Relaxed structures: YSc2N3

Films of YSc2N3 with (10-10) faces were cut to different thicknesses. Each has the bulk's composition, and bare surfaces. Indices refer to the conventional cell of the ordered crystal (P-3m1). On the cubic axes of the simpler crystal in which Sc and Y aren't told apart, (10-10) is of the type {211}. The in-plane lattice was held at the bulk's, and all atoms relaxed.

The (10-10) surface of YSc2N3 (P-3m1), 5.6 Å film, relaxed in PBEsol (VASP):
12
Lattice="7.9744 0 0 0 3.2562 0 0 0 17.6999" pbc="T T F"
N 1.329 0 6.775
Sc 5.139 0 6.836
Y 0.111 1.628 7.349
N 4.142 1.628 7.469
Sc 2.624 0 8.27
N 6.49 0 8.359
N 1.484 1.628 9.341
Sc 5.35 1.628 9.43
N 3.833 0 10.231
Y 7.864 0 10.351
Sc 2.835 1.628 10.864
N 6.645 1.628 10.925

The (10-10) surface of YSc2N3 (P-3m1), 8.5 Å film, relaxed in PBEsol (VASP):
18
Lattice="7.9744 0 0 0 3.2562 0 0 0 20.5199" pbc="T T F"
N 1.403 0 6.779
Sc 5.101 0 6.843
Y 0.141 1.628 7.287
N 4.136 1.628 7.524
Sc 2.621 0 8.344
N 6.498 0 8.315
N 1.407 1.628 9.322
Sc 5.271 1.628 9.416
Y 0 0 10.26
N 3.987 0 10.26
Sc 2.703 1.628 11.104
N 6.567 1.628 11.198
N 1.476 0 12.205
Sc 5.353 0 12.176
N 3.838 1.628 12.996
Y 7.833 1.628 13.233
Sc 2.874 0 13.677
N 6.572 0 13.74

The (10-10) surface of YSc2N3 (P-3m1), 11.3 Å film, relaxed in PBEsol (VASP):
24
Lattice="7.9744 0 0 0 3.2562 0 0 0 23.3398" pbc="T T F"
N 1.425 0 6.783
Sc 5.085 0 6.84
Y 0.157 1.628 7.269
N 4.137 1.628 7.54
N 6.493 0 8.296
Sc 2.621 0 8.37
N 1.428 1.628 9.315
Sc 5.264 1.628 9.416
Y 7.969 0 10.219
N 4.006 0 10.312
Sc 2.707 1.628 11.172
N 6.57 1.628 11.196
N 1.405 0 12.143
Sc 5.267 0 12.167
N 3.969 1.628 13.028
Y 0.006 1.628 13.121
Sc 2.71 0 13.923
N 6.546 0 14.025
N 1.482 1.628 15.044
Sc 5.353 1.628 14.97
N 3.838 0 15.8
Y 7.818 0 16.07
Sc 2.89 1.628 16.5
N 6.55 1.628 16.557
